Crystal record: InGa3Sb2N6 (P3m1)

This crystal was built from InGa3Al2N6 (P3m1; itself made from GaN by substitution) by replacing Al by Sb.

Method
The geometry is from PBEsol (VASP, 520 eV cutoff) under symmetry constraints. Values from the machine-learned potential PET-OMAD-S follow a separate relaxation.

Computing times, on virtual CPUs of a shared server
Method | k-points | One run
PBEsol (VASP) | 12×12×2 | 3 min on 2 CPUs
PET-OMAD-S | n/a | under 1 s on 1 CPU
One run is the wall time to compute the 12-atom cell from scratch, at fixed geometry with those k-points, plus any analysis of its bands, orbitals and charges, which differs between methods.

An atom moved by 0.8 Å as the cell relaxed, so its bonds may not be those that it was built with. A machine-learned potential finds that this structure, once disturbed, distorts and gains at least 87 meV per atom. The density of states is a broadened average over interpolated bands, and can be 20% or more from the value at the Fermi level itself.

Structure
Trigonal, P3m1 (No. 156), with a = 3.274 Å, c = 17.834 Å
N 1a (0, 0, 0.7138), 1b (1/3, 2/3, 0.9181), 1a (0, 0, 0.3472), 1b (1/3, 2/3, 0.5200), 1a (0, 0, 0.0610), 1b (1/3, 2/3, 0.2043)
Sb 1a (0, 0, 0.8522), 1b (1/3, 2/3, 0.6491)
Ga 1b (1/3, 2/3, 0.3145), 1a (0, 0, 0.1713), 1b (1/3, 2/3, 0.0282)
In 1a (0, 0, 0.4704)

Properties
Property | PBEsol | PET-OMAD-S
Formation energy (eV/atom) | −0.006 | 0.012
Volume per atom (Å³) | 13.80 | 14.11
Density of states within 0.4 eV of E_F (states/eV per atom) | 0.17 | n/a

It has no band gap in PBEsol.

Stability
At 0 K, PET-OMAD-S finds it unstable, with imaginary vibration at the zone centre (down to 28i cm⁻¹).